Relaxed structures: Zr2TiGeO8

One point defect at a time was put into Zr2TiGeO8: O vacancy (next to 1 Ge and 2 Zr); Zr vacancy. The perfect cell has 36 atoms. Its lattice was held, and the atoms relaxed.

Zr2TiGeO8 (C2/m), relaxed in r2SCAN+rVV10:
{"group": "C2/m", "cell": {"a": 9.336, "b": 6.208, "c": 4.679, "beta": 90.94}, "sites": [["Ge", "2c", 0, 0, 0.5], ["O", "4i", 0.1451, 0.5, 0.799], ["O", "4i", 0.1455, 0, 0.7844], ["O", "8j", 0.092, 0.2424, 0.3164], ["Ti", "2d", 0, 0.5, 0.5], ["Zr", "4e", 0.25, 0.25, 0]]}

A neutral O vacancy (next to 1 Ge and 2 Zr) in Zr2TiGeO8 (C2/m), 36-atom cell, relaxed in HSE06:
35
Lattice="-4.6292 -3.0998 4.6311 4.7158 -3.0998 4.7176 0.0433 6.1996 4.6744" pbc="T T T"
Ge 0.197 0.398 2.144
O 1.003 1.785 3.193
O 0.919 -1.853 3.294
O -1.169 0.26 3.483
Zr -2.02 -1.387 4.112
Zr 2.383 -1.579 4.61
Zr -2.345 1.547 4.761
Zr 2.364 1.494 4.839
O -3.105 -0.149 5.362
O 1.339 -0.06 5.626
O 1.35 3.102 5.619
O 1.451 -3.091 5.723
O -0.85 -1.544 6.057
O 3.879 -1.254 6.115
O -0.858 1.39 6.21
O -1.144 4.298 6.401
Ti -0.066 -2.963 6.902
Ge 0.074 -0.02 7.029
Ti 0.051 3.08 7.031
Ti 4.698 0.065 7.152
O -3.671 1.664 7.841
O 0.956 -4.791 7.905
O 0.874 -1.518 7.86
O 0.967 1.388 7.878
O -1.388 -3.049 8.338
O -1.267 -0.049 8.411
O 3.422 0.021 8.499
O 3.474 3.022 8.54
O -1.207 2.985 8.63
Zr -2.191 1.421 9.275
Zr 2.341 1.525 9.434
O 1.31 -0.034 10.304
O -0.789 -1.44 10.891
O -0.852 1.511 10.927
Ge 0.093 0.025 11.745

A neutral O vacancy (next to 1 Ge and 2 Zr) in Zr2TiGeO8 (C2/m), 36-atom cell, relaxed in PBEsol:
35
Lattice="-4.6417 -3.0996 4.6449 4.7146 -3.0996 4.7178 0.0365 6.1991 4.6814" pbc="T T T"
Ge 0.193 0.351 2.16
Ti -0.019 3.141 2.439
O 1.014 1.776 3.203
O 0.93 -1.806 3.261
O -1.178 0.276 3.51
Zr -2.027 -1.389 4.114
Zr 2.405 -1.576 4.586
Zr -2.378 1.542 4.773
Zr 2.336 1.487 4.875
O -3.117 -0.169 5.38
O 1.324 -0.089 5.623
O 1.333 3.13 5.616
O 1.429 -3.077 5.698
O -0.876 -1.529 6.062
O 3.871 -1.258 6.114
O -0.879 1.408 6.232
O -1.184 4.324 6.453
Ti -0.089 -2.97 6.892
Ge 0.059 -0.031 7.034
Ti 0.041 3.086 7.042
O -3.665 1.667 7.845
O 0.936 -4.779 7.916
O 0.876 -1.537 7.87
O 0.977 1.396 7.869
O -1.399 -3.019 8.362
O -1.264 -0.073 8.436
O 3.421 0.015 8.527
O 3.481 3.005 8.561
O -1.174 2.99 8.674
Zr -2.191 1.413 9.26
Zr 2.332 1.526 9.448
O 1.278 -0.023 10.3
O -0.815 -1.445 10.917
O -0.891 1.515 10.961
Ge 0.076 0.02 11.761

A neutral O vacancy (next to 1 Ge and 2 Zr) in Zr2TiGeO8 (C2/m), 36-atom cell, relaxed in r2SCAN:
35
Lattice="-4.6406 -3.1056 4.65 4.7199 -3.1056 4.7293 0.0396 6.2112 4.6896" pbc="T T T"
Ge 0.199 0.397 2.15
O 1.016 1.781 3.196
O 0.924 -1.847 3.293
O -1.161 0.27 3.494
Zr -2.017 -1.392 4.113
Zr 2.394 -1.582 4.612
Zr -2.365 1.549 4.776
Zr 2.354 1.494 4.865
O -3.12 -0.156 5.38
O 1.328 -0.07 5.642
O 1.328 3.114 5.628
O 1.442 -3.095 5.732
O -0.866 -1.53 6.079
O 3.88 -1.261 6.131
O -0.872 1.395 6.237
O -1.179 4.308 6.454
Ti -0.078 -2.971 6.915
Ge 0.061 -0.024 7.049
Ti 0.043 3.079 7.054
Ti 4.709 0.064 7.166
O 0.948 -4.801 7.932
O 0.875 -1.522 7.882
O 0.973 1.386 7.892
O -3.671 1.674 7.857
O -1.39 -3.043 8.373
O -1.266 -0.051 8.444
O 3.436 0.02 8.534
O 3.486 3.02 8.568
O -1.187 2.988 8.685
Zr -2.203 1.425 9.304
Zr 2.34 1.527 9.463
O 1.286 -0.029 10.33
O -0.806 -1.439 10.933
O -0.875 1.508 10.98
Ge 0.084 0.025 11.783

A neutral O vacancy (next to 1 Ge and 2 Zr) in Zr2TiGeO8 (C2/m), 36-atom cell, relaxed in r2SCAN+rVV10:
35
Lattice="-4.6294 -3.1041 4.6402 4.7062 -3.1041 4.7171 0.0384 6.2081 4.6787" pbc="T T T"
Ge 0.204 0.384 2.14
Ti 0.003 3.165 2.413
O 1.021 1.772 3.181
O 0.919 -1.835 3.278
O -1.151 0.269 3.489
Zr -2.009 -1.392 4.11
Zr 2.387 -1.58 4.599
Zr 2.34 1.494 4.855
O -3.125 -0.149 5.375
O 1.315 -0.074 5.626
O 1.312 3.114 5.611
O 1.433 -3.095 5.713
O -0.873 -1.525 6.069
O 3.866 -1.269 6.116
O -0.879 1.398 6.226
O -1.189 4.31 6.453
Ti -0.08 -2.974 6.899
Ge 0.053 -0.026 7.033
Ti 0.037 3.073 7.042
O -3.655 1.677 7.834
O 0.941 -4.794 7.917
O 0.875 -1.522 7.861
O 0.974 1.387 7.868
O -1.384 -3.038 8.358
O -1.263 -0.049 8.432
O 3.436 0.019 8.513
O 3.481 3.018 8.548
O -1.175 2.986 8.678
Zr -2.205 1.428 9.289
Zr 2.341 1.525 9.437
Zr 2.345 -1.551 9.473
O 1.275 -0.025 10.299
O -0.808 -1.44 10.909
O -0.883 1.506 10.962
Ge 0.084 0.025 11.754

A neutral Zr vacancy in Zr2TiGeO8 (C2/m), 36-atom cell, spin-polarized, relaxed in HSE06:
{"group": "P-1", "cell": {"a": 7.245, "b": 7.355, "c": 7.764, "alpha": 86.95, "beta": 87.73, "gamma": 79.59}, "sites": [["Ge", "1a", 0, 0, 0], ["Ge", "2i", 0.3657, 0.3266, 0.3246], ["O", "2i", 0.0488, 0.2288, 0.9032], ["O", "2i", 0.0683, 0.788, 0.4339], ["O", "2i", 0.1115, 0.927, 0.784], ["O", "2i", 0.1199, 0.3654, 0.2937], ["O", "2i", 0.2318, 0.4043, 0.5613], ["O", "2i", 0.24, 0.951, 0.0978], ["O", "2i", 0.2701, 0.5367, 0.893], ["O", "2i", 0.3007, 0.0973, 0.4274], ["O", "2i", 0.3851, 0.563, 0.2349], ["O", "2i", 0.41, 0.7207, 0.5731], ["O", "2i", 0.4158, 0.1255, 0.762], ["O", "2i", 0.4535, 0.2553, 0.1089], ["Ti", "1e", 0.5, 0.5, 0], ["Ti", "2i", 0.1529, 0.177, 0.7019], ["Zr", "1d", 0.5, 0, 0], ["Zr", "2i", 0.147, 0.6683, 0.6969], ["Zr", "2i", 0.3205, 0.8145, 0.3289]]}

A neutral Zr vacancy in Zr2TiGeO8 (C2/m), 36-atom cell, spin-polarized, relaxed in PBEsol:
{"group": "P-1", "cell": {"a": 7.261, "b": 7.355, "c": 7.768, "alpha": 86.95, "beta": 87.6, "gamma": 79.6}, "sites": [["Ge", "1a", 0, 0, 0], ["Ge", "2i", 0.3508, 0.3315, 0.3397], ["O", "2i", 0.0508, 0.2282, 0.8977], ["O", "2i", 0.07, 0.7846, 0.4391], ["O", "2i", 0.1106, 0.924, 0.7802], ["O", "2i", 0.1164, 0.3779, 0.2573], ["O", "2i", 0.2278, 0.4067, 0.5646], ["O", "2i", 0.2409, 0.95, 0.0969], ["O", "2i", 0.2667, 0.537, 0.9008], ["O", "2i", 0.2956, 0.0998, 0.43], ["O", "2i", 0.3862, 0.5692, 0.2357], ["O", "2i", 0.4129, 0.7136, 0.5746], ["O", "2i", 0.4164, 0.1232, 0.7646], ["O", "2i", 0.4536, 0.2583, 0.1124], ["Ti", "1e", 0.5, 0.5, 0], ["Ti", "2i", 0.1579, 0.1868, 0.689], ["Zr", "1d", 0.5, 0, 0], ["Zr", "2i", 0.1447, 0.661, 0.694], ["Zr", "2i", 0.3209, 0.8355, 0.3416]]}

A neutral Zr vacancy in Zr2TiGeO8 (C2/m), 36-atom cell, spin-polarized, relaxed in r2SCAN:
{"group": "P-1", "cell": {"a": 7.267, "b": 7.368, "c": 7.783, "alpha": 86.93, "beta": 87.64, "gamma": 79.53}, "sites": [["Ge", "1a", 0, 0, 0], ["Ge", "2i", 0.364, 0.3271, 0.3292], ["O", "2i", 0.0481, 0.2296, 0.9027], ["O", "2i", 0.0669, 0.7872, 0.4363], ["O", "2i", 0.1117, 0.9267, 0.7832], ["O", "2i", 0.1194, 0.3686, 0.2851], ["O", "2i", 0.2312, 0.4057, 0.5597], ["O", "2i", 0.2395, 0.9515, 0.0966], ["O", "2i", 0.2678, 0.5341, 0.8955], ["O", "2i", 0.2998, 0.0984, 0.4259], ["O", "2i", 0.385, 0.5638, 0.236], ["O", "2i", 0.4097, 0.72, 0.5727], ["O", "2i", 0.4162, 0.1261, 0.7621], ["O", "2i", 0.4546, 0.2555, 0.1111], ["Ti", "1e", 0.5, 0.5, 0], ["Ti", "2i", 0.1544, 0.1802, 0.6991], ["Zr", "1d", 0.5, 0, 0], ["Zr", "2i", 0.1496, 0.6671, 0.6968], ["Zr", "2i", 0.318, 0.8186, 0.33]]}

A neutral Zr vacancy in Zr2TiGeO8 (C2/m), 36-atom cell, spin-polarized, relaxed in r2SCAN+rVV10:
{"group": "P-1", "cell": {"a": 7.252, "b": 7.351, "c": 7.774, "alpha": 87.01, "beta": 87.7, "gamma": 79.48}, "sites": [["Ge", "1a", 0, 0, 0], ["Ge", "2i", 0.364, 0.3275, 0.3294], ["O", "2i", 0.0466, 0.2309, 0.9034], ["O", "2i", 0.0661, 0.7867, 0.437], ["O", "2i", 0.1127, 0.9275, 0.7831], ["O", "2i", 0.1197, 0.3685, 0.283], ["O", "2i", 0.2313, 0.4067, 0.5595], ["O", "2i", 0.2391, 0.9528, 0.0969], ["O", "2i", 0.2673, 0.5318, 0.8956], ["O", "2i", 0.2997, 0.0989, 0.4264], ["O", "2i", 0.3847, 0.5644, 0.2357], ["O", "2i", 0.4096, 0.7196, 0.5725], ["O", "2i", 0.4163, 0.1268, 0.7621], ["O", "2i", 0.4562, 0.2553, 0.1116], ["Ti", "1e", 0.5, 0.5, 0], ["Ti", "2i", 0.1545, 0.1818, 0.6996], ["Zr", "1d", 0.5, 0, 0], ["Zr", "2i", 0.1493, 0.6674, 0.6973], ["Zr", "2i", 0.3171, 0.8196, 0.3304]]}
